Relaxed structures: GaAlO3

The amount of N in GaAlO3 was varied, by putting it in place of one O atom (next to 3 Al and 1 Ga) in cells of 30, 20 and 10 atoms. In each cell the atoms and the lattice relaxed.

N substituting for O (next to 3 Al and 1 Ga) in GaAlO3 (C2/m), 5.56% N, spin-polarized, relaxed in PBE (VASP):
30
Lattice="-1.4407 2.9988 5.6107 -4.705 1.5271 -5.5656 -6.106 -4.4721 0.0559" pbc="T T T"
O -5.019 0.044 -4.131
Al -9.344 -1.41 -3.724
N -7.444 -1.57 -3.113
O -9.486 0.058 -2.364
O -3.375 1.489 -2.416
Al -7.611 -2.968 -1.724
Al -7.672 0.067 -1.695
O -5.804 0.008 -1.451
O -5.778 3.029 -1.412
Ga -4.723 -1.477 -1.114
Ga -4.746 1.516 -1.114
Ga -10.842 0.054 -1.036
O -7.969 -1.452 -0.591
O -1.831 0.008 -0.647
O -7.946 1.55 -0.606
O -4.299 -1.462 0.69
O -4.298 1.53 0.685
O -10.395 0.076 0.779
Ga -7.518 -1.461 1.219
Ga -1.405 -0.007 1.158
Ga -7.516 1.527 1.21
O -6.475 -2.968 1.526
O -6.441 0.02 1.482
Al -4.615 0.034 1.805
Al -4.631 3.02 1.835
O -8.897 -1.498 2.529
O -2.786 0.012 2.468
O -4.784 1.515 3.186
Al -2.933 1.516 3.843
O -7.194 0.009 4.237

N substituting for O (next to 3 Al and 1 Ga) in GaAlO3 (C2/m), 8.33% N, spin-polarized, relaxed in PBE (VASP):
20
Lattice="0.0363 -6.0105 0.0008 6.1304 1.4657 -0.0601 -1.4209 -2.9976 5.6276" pbc="T T T"
O 1.84 -2.979 0.637
O 1.84 0.013 0.655
Ga 4.779 -4.543 1.113
Ga 4.747 -1.533 1.115
O -0.31 -1.507 1.434
O -0.311 -4.489 1.458
Al 1.518 -4.469 1.769
Al 1.517 -1.501 1.779
N 3.385 -4.66 2.37
O 3.356 -1.56 2.419
O 1.367 -6.05 3.153
O 1.363 -3.01 3.162
Al 3.238 -6.018 3.794
Al 3.178 -2.976 3.85
O 5.099 -6.06 4.124
O 5.053 -3.049 4.076
Ga -0.004 -6.012 4.462
Ga -0.021 -3.008 4.465
O 2.933 -7.507 4.923
O 2.889 -4.508 4.925

N substituting for O (next to 3 Al and 1 Ga) in GaAlO3 (C2/m), 16.7% N, spin-polarized, relaxed in PBE (VASP):
10
Lattice="0 2.9892 0 -1.4658 0 5.62 6.2444 -1.4946 -0.0624" pbc="T T T"
O 1.829 0 0.641
Ga 4.841 1.495 1.13
O -0.307 1.495 1.439
Al 1.513 1.495 1.783
N 3.412 1.495 2.364
O 1.348 0 3.168
Al 3.232 0 3.807
O 5.128 0 4.092
Ga -0.052 0 4.444
O 2.949 1.495 4.918
